Tetragonal BaMgSb from first principles

BaMgSb was derived from CaMgSb (I4/mmm) by replacing Ca by Ba.

How was it computed?
We optimised the atoms and lattice with plane-wave r2SCAN in our DFT code, keeping the symmetry. For comparison we relaxed it with the hybrid HSE06 (our DFT code), PBEsol (our DFT code) and the machine-learned potential PET-OMat-S.

Computing times, on virtual CPUs of a shared AMD EPYC server
Method | k-points | One run
r2SCAN (our DFT code) | 9×9×9 | 84 s on 1 CPU
r2SCAN (VASP) | 9×9×9 | not given
PBEsol (our DFT code) | 9×9×9 | 57 s on 1 CPU
SCAN (VASP) | 9×9×9 | not given
TM (VASP) | 9×9×9 | not given
HSE06 (our DFT code) | 9×9×9 | 34 s on 16 CPUs
PET-OMat-S | n/a | under 1 s on 1 CPU
One run is the wall time to compute the 6-atom cell from scratch, at fixed geometry with those k-points, plus any analysis of its bands, orbitals and charges, which differs between methods.

HSE06 tends to make a metal's bands too wide and its moments too large, so a GGA is often nearer to measurement. The density of states is a broadened average over interpolated bands, and can be 20% or more from the value at the Fermi level itself.

What does the calculation predict?
Property | r2SCAN | HSE06 | PBEsol | PET-OMat-S
Formation energy (eV/atom) | −0.877 | −0.853 | −0.770 | −0.703
Volume per atom (Å³) | 32.95 | 32.78 | 31.61 | 33.60
Bulk modulus (GPa) | n/a | 34 | 35 | 30
Density of states at E_F (states/eV per atom) | 0.16 | 0.11 | 0.22 | n/a
Shear modulus (GPa) | n/a | 24 | 23 | 16
Debye temperature from elasticity (K) | n/a | 228 | 226 | 190
Highest phonon at Γ (cm⁻¹) | 213 | 215 | 214 | 200

It has no band gap in r2SCAN. It has none in HSE06 either.

What is known of its stability?
At 0 K, r2SCAN finds no imaginary vibration at the zone centre.

Where are the atoms?
data_BaMgSb
_symmetry_space_group_name_H-M 'I4/mmm'
_symmetry_Int_Tables_number 139
_cell_length_a 4.734
_cell_length_b 4.734
_cell_length_c 17.643
_cell_angle_alpha 90
_cell_angle_beta 90
_cell_angle_gamma 90
loop_
_atom_site_label
_atom_site_fract_x
_atom_site_fract_y
_atom_site_fract_z
Mg1 0 0.5 0
Ba1 0 0 0.1674
Sb1 0 0 0.3824